Relaxed structures: Ga5Sb4As

In Ga5Sb4As, every Ga atom was replaced by Al or In. Each began in the structure of Ga5Sb4As, and the atoms and the lattice relaxed within its symmetry.

In5Sb4As (R3m), relaxed in PBEsol (VASP):
{"group": "R3m", "cell": {"a": 4.553, "c": 55.729}, "sites": [["As", "3a", 0, 0, 0.3497], ["In", "3a", 0, 0, 0.003], ["In", "3a", 0, 0, 0.2], ["In", "3a", 0, 0, 0.3971], ["In", "3a", 0, 0, 0.6014], ["In", "3a", 0, 0, 0.7985], ["Sb", "3a", 0, 0, 0.1494], ["Sb", "3a", 0, 0, 0.5508], ["Sb", "3a", 0, 0, 0.748], ["Sb", "3a", 0, 0, 0.9522]]}

In5Sb4As (R3m), held on the lattice of Ga5Sb4As, relaxed in PBEsol (VASP):
{"group": "R3m", "cell": {"a": 4.264, "c": 52.163}, "sites": [["As", "3a", 0, 0, 0.6513], ["In", "3a", 0, 0, 0.2018], ["In", "3a", 0, 0, 0.3983], ["In", "3a", 0, 0, 0.6035], ["In", "3a", 0, 0, 0.8], ["In", "3a", 0, 0, 0.9962], ["Sb", "3a", 0, 0, 0.0471], ["Sb", "3a", 0, 0, 0.2522], ["Sb", "3a", 0, 0, 0.4488], ["Sb", "3a", 0, 0, 0.8505]]}
